Relaxed structures: YInSc2Te2

Biaxial strain was applied to YInSc2Te2 in the (001) plane. Positive strain is tensile. The atoms and the rest of the lattice relaxed, so that the only stress is the imposed one.

YInSc2Te2 (P4mm), relaxed in HSE06:
{"group": "P4mm", "cell": {"a": 4.448, "c": 8.031}, "sites": [["In", "1b", 0.5, 0.5, 0.3511], ["Sc", "2c", 0, 0.5, 0.0036], ["Te", "1a", 0, 0, 0.2365], ["Te", "1b", 0.5, 0.5, 0.769], ["Y", "1a", 0, 0, 0.6362]]}

YInSc2Te2 (P4mm), relaxed in HISS+SOC:
{"group": "P4mm", "cell": {"a": 4.451, "c": 8.015}, "sites": [["In", "1b", 0.5, 0.5, 0.3513], ["Sc", "2c", 0, 0.5, 0.0047], ["Te", "1a", 0, 0, 0.2349], ["Te", "1b", 0.5, 0.5, 0.771], ["Y", "1a", 0, 0, 0.6335]]}

YInSc2Te2 (P4mm), -0.8% biaxial strain in the (001) plane, relaxed in r2SCAN:
{"group": "P4mm", "cell": {"a": 4.396, "c": 8.167}, "sites": [["In", "1b", 0.5, 0.5, 0.3377], ["Sc", "2c", 0, 0.5, 0.0061], ["Te", "1a", 0, 0, 0.247], ["Te", "1b", 0.5, 0.5, 0.7645], ["Y", "1a", 0, 0, 0.6386]]}

YInSc2Te2 (P4mm), -0.8% biaxial strain in the (001) plane, relaxed in PBEsol:
{"group": "P4mm", "cell": {"a": 4.334, "c": 8.069}, "sites": [["In", "1b", 0.5, 0.5, 0.345], ["Sc", "2c", 0, 0.5, 0.005], ["Te", "1a", 0, 0, 0.2461], ["Te", "1b", 0.5, 0.5, 0.7624], ["Y", "1a", 0, 0, 0.6364]]}

YInSc2Te2 (P4mm), -0.8% biaxial strain in the (001) plane, relaxed in HSE06:
{"group": "P4mm", "cell": {"a": 4.415, "c": 8.085}, "sites": [["In", "1b", 0.5, 0.5, 0.3516], ["Sc", "2c", 0, 0.5, 0.0038], ["Te", "1a", 0, 0, 0.2376], ["Te", "1b", 0.5, 0.5, 0.768], ["Y", "1a", 0, 0, 0.6352]]}

YInSc2Te2 (P4mm), -0.8% biaxial strain in the (001) plane, relaxed in HISS+SOC:
{"group": "P4mm", "cell": {"a": 4.416, "c": 8.069}, "sites": [["In", "1b", 0.5, 0.5, 0.3521], ["Sc", "2c", 0, 0.5, 0.0047], ["Te", "1a", 0, 0, 0.2357], ["Te", "1b", 0.5, 0.5, 0.7702], ["Y", "1a", 0, 0, 0.6325]]}

YInSc2Te2 (P4mm), +0.8% biaxial strain in the (001) plane, relaxed in r2SCAN:
{"group": "P4mm", "cell": {"a": 4.467, "c": 8.055}, "sites": [["In", "1b", 0.5, 0.5, 0.3378], ["Sc", "2c", 0, 0.5, 0.0051], ["Te", "1a", 0, 0, 0.2445], ["Te", "1b", 0.5, 0.5, 0.7661], ["Y", "1a", 0, 0, 0.6414]]}

YInSc2Te2 (P4mm), +0.8% biaxial strain in the (001) plane, relaxed in PBEsol:
{"group": "P4mm", "cell": {"a": 4.404, "c": 7.948}, "sites": [["In", "1b", 0.5, 0.5, 0.3424], ["Sc", "2c", 0, 0.5, 0.0044], ["Te", "1a", 0, 0, 0.245], ["Te", "1b", 0.5, 0.5, 0.7635], ["Y", "1a", 0, 0, 0.6403]]}

YInSc2Te2 (P4mm), +0.8% biaxial strain in the (001) plane, relaxed in HSE06:
{"group": "P4mm", "cell": {"a": 4.486, "c": 7.973}, "sites": [["In", "1b", 0.5, 0.5, 0.3503], ["Sc", "2c", 0, 0.5, 0.0035], ["Te", "1a", 0, 0, 0.2354], ["Te", "1b", 0.5, 0.5, 0.77], ["Y", "1a", 0, 0, 0.6374]]}

YInSc2Te2 (P4mm), +0.8% biaxial strain in the (001) plane, relaxed in HISS+SOC:
{"group": "P4mm", "cell": {"a": 4.488, "c": 7.964}, "sites": [["In", "1b", 0.5, 0.5, 0.3508], ["Sc", "2c", 0, 0.5, 0.0047], ["Te", "1a", 0, 0, 0.2336], ["Te", "1b", 0.5, 0.5, 0.7721], ["Y", "1a", 0, 0, 0.6341]]}

YInSc2Te2 (P4mm), +1.6% biaxial strain in the (001) plane, relaxed in r2SCAN:
{"group": "P4mm", "cell": {"a": 4.502, "c": 8.006}, "sites": [["In", "1b", 0.5, 0.5, 0.3377], ["Sc", "2c", 0, 0.5, 0.0048], ["Te", "1a", 0, 0, 0.2435], ["Te", "1b", 0.5, 0.5, 0.7667], ["Y", "1a", 0, 0, 0.6424]]}

YInSc2Te2 (P4mm), +1.6% biaxial strain in the (001) plane, relaxed in PBEsol:
{"group": "P4mm", "cell": {"a": 4.439, "c": 7.892}, "sites": [["In", "1b", 0.5, 0.5, 0.3412], ["Sc", "2c", 0, 0.5, 0.0042], ["Te", "1a", 0, 0, 0.2443], ["Te", "1b", 0.5, 0.5, 0.7641], ["Y", "1a", 0, 0, 0.6419]]}

YInSc2Te2 (P4mm), +1.6% biaxial strain in the (001) plane, relaxed in HSE06:
{"group": "P4mm", "cell": {"a": 4.521, "c": 7.925}, "sites": [["In", "1b", 0.5, 0.5, 0.3499], ["Sc", "2c", 0, 0.5, 0.0035], ["Te", "1a", 0, 0, 0.2341], ["Te", "1b", 0.5, 0.5, 0.7712], ["Y", "1a", 0, 0, 0.6378]]}

YInSc2Te2 (P4mm), +1.6% biaxial strain in the (001) plane, relaxed in HISS+SOC:
{"group": "P4mm", "cell": {"a": 4.523, "c": 7.922}, "sites": [["In", "1b", 0.5, 0.5, 0.351], ["Sc", "2c", 0, 0.5, 0.0048], ["Te", "1a", 0, 0, 0.2321], ["Te", "1b", 0.5, 0.5, 0.7734], ["Y", "1a", 0, 0, 0.634]]}

YInSc2Te2 (P4mm), +1.6% biaxial strain in the (001) plane, other dimensions held, relaxed in r2SCAN:
{"group": "P4mm", "cell": {"a": 4.502, "c": 8.108}, "sites": [["In", "1b", 0.5, 0.5, 0.337], ["Sc", "2c", 0, 0.5, 0.0049], ["Te", "1a", 0, 0, 0.2431], ["Te", "1b", 0.5, 0.5, 0.7675], ["Y", "1a", 0, 0, 0.6426]]}

YInSc2Te2 (P4mm), +1.6% biaxial strain in the (001) plane, other dimensions held, relaxed in PBEsol:
{"group": "P4mm", "cell": {"a": 4.439, "c": 8.007}, "sites": [["In", "1b", 0.5, 0.5, 0.3423], ["Sc", "2c", 0, 0.5, 0.0042], ["Te", "1a", 0, 0, 0.2432], ["Te", "1b", 0.5, 0.5, 0.7652], ["Y", "1a", 0, 0, 0.641]]}

YInSc2Te2 (P4mm), +1.6% biaxial strain in the (001) plane, other dimensions held, relaxed in HSE06:
{"group": "P4mm", "cell": {"a": 4.521, "c": 8.028}, "sites": [["In", "1b", 0.5, 0.5, 0.3518], ["Sc", "2c", 0, 0.5, 0.0032], ["Te", "1a", 0, 0, 0.2328], ["Te", "1b", 0.5, 0.5, 0.7721], ["Y", "1a", 0, 0, 0.6369]]}

YInSc2Te2 (P4mm), +1.6% biaxial strain in the (001) plane, other dimensions held, relaxed in HISS+SOC:
{"group": "P4mm", "cell": {"a": 4.523, "c": 8.013}, "sites": [["In", "1b", 0.5, 0.5, 0.3527], ["Sc", "2c", 0, 0.5, 0.0046], ["Te", "1a", 0, 0, 0.2308], ["Te", "1b", 0.5, 0.5, 0.7742], ["Y", "1a", 0, 0, 0.6331]]}
